Orthorhombic PdAg2ZnAl4 from first principles

The starting structure is that of MgCuAl2 (Cmcm), with Cu replaced by equal parts of Pd and Zn and Mg replaced by Ag in one ordered arrangement.

How was it computed?
The geometry is from PBEsol (Quantum ESPRESSO, 50 Ry cutoff) under symmetry constraints. Values from the machine-learned potential PET-OMAD-S follow a separate relaxation.

Computing times, on virtual CPUs of a shared server
Method | k-points | One run
PBEsol (Quantum ESPRESSO) | 4×12×12 | 4.3 min on 8 CPUs
PET-OMAD-S | n/a | under 1 s on 1 CPU
One run is the wall time to compute the 8-atom cell from scratch, at fixed geometry with those k-points, plus any analysis of its bands, orbitals and charges, which differs between methods.

The density of states is a broadened average over interpolated bands, and can be 20% or more from the value at the Fermi level itself.

Where are the atoms?
{"space_group": "Amm2 (No. 38)", "abc_angstrom": [8.195, 2.955, 10.313], "angles": [90, 90, 90], "sites": [["Al", "4c", 0.2719, 0, 0.3681], ["Al", "4c", 0.2143, 0, 0.6337], ["Zn", "2b", 0.5, 0, 0.7522], ["Pd", "2a", 0, 0, 0.2448], ["Ag", "2b", 0.5, 0, 0.0241], ["Ag", "2a", 0, 0, 0.9753]]}

What does the calculation predict?
Property | Method and value
Formation energy (eV/atom) | PBEsol gives −0.219, PET-OMAD-S gives −0.223
Volume per atom (Å³) | PBEsol gives 15.61, PET-OMAD-S gives 15.60
Bulk modulus (GPa) | PET-OMAD-S gives 99
Density of states at E_F (states/eV per atom) | PBEsol gives 0.24

It has no band gap in PBEsol.

What is known of its stability?
At 0 K, PET-OMAD-S finds no imaginary vibration in a supercell of 64 atoms.